GaAl3BP5 (R3m)

GaAl3BP5 was modelled from GaAl3BAs5 (R3m; itself made from AlAs by substitution) by rearranging the Al and Ga atoms into a pattern of space group R3m, then replacing As by P.

r2SCAN: meta-GGA DFT (VASP), gave the structure
HSE06: hybrid DFT (VASP), at the r2SCAN geometry
PBEsol: plane-wave DFT (VASP), relaxed for itself

Computing times, on virtual CPUs of a shared AMD EPYC server
Method | k-points | One run
r2SCAN (VASP) | 7×7×7 | 3.3 min on 4 CPUs
PBEsol (VASP) | 7×7×7 | 4.1 min on 1 CPU
r2SCANh (VASP) | 4×4×4 | 4.8 min on 16 CPUs
HSE06 (VASP) | 8×8×8 | 58 min on 16 CPUs
One run is the wall time to compute the 10-atom cell from scratch, at fixed geometry with those k-points, plus any analysis of its bands, orbitals and charges, which differs between methods. HSE06 (VASP) takes its exact exchange from every second k-point along each axis.

The formation energy's elemental references include orthorhombic P.

The crystal is trigonal (R3m). Its primitive cell in POSCAR format:
GaAl3BP5
1.0
-3.7459 0 0
-1.873 -3.2441 0
1.873 1.0814 15.4272
B Al Ga P
1 3 1 5
Direct
0.8017 0.8017 0.4052
0.0012 0.0012 0.0035
0.4039 0.4039 0.2116
0.1962 0.1962 0.5887
0.5988 0.5988 0.7964
0.6495 0.6495 0.9486
0.2471 0.2471 0.7414
0.8443 0.8443 0.533
0.455 0.455 0.3651
0.0521 0.0521 0.1564

At 0 K, the machine-learned potential PET-MAD-S 1.6 finds no imaginary vibration in a supercell of 40 atoms.

Band gap (eV): r2SCAN gives 1.29, HSE06 gives 1.88, PBEsol gives 0.97
Formation energy (eV/atom): r2SCAN gives −0.475, PBEsol gives −0.340
Volume per atom (Å³): r2SCAN gives 18.75, PBEsol gives 18.64
Harmonic-mean electron mass (m_e): r2SCAN gives 0.210, PBEsol gives 0.217
Harmonic-mean hole mass (m_e): r2SCAN gives 0.31, PBEsol gives 0.30

In r2SCAN the gap is direct; the valence edge is mainly P p; the conduction edge is mainly B s and P s. LMBJ in the program VASP has no result, as it failed a test of convergence.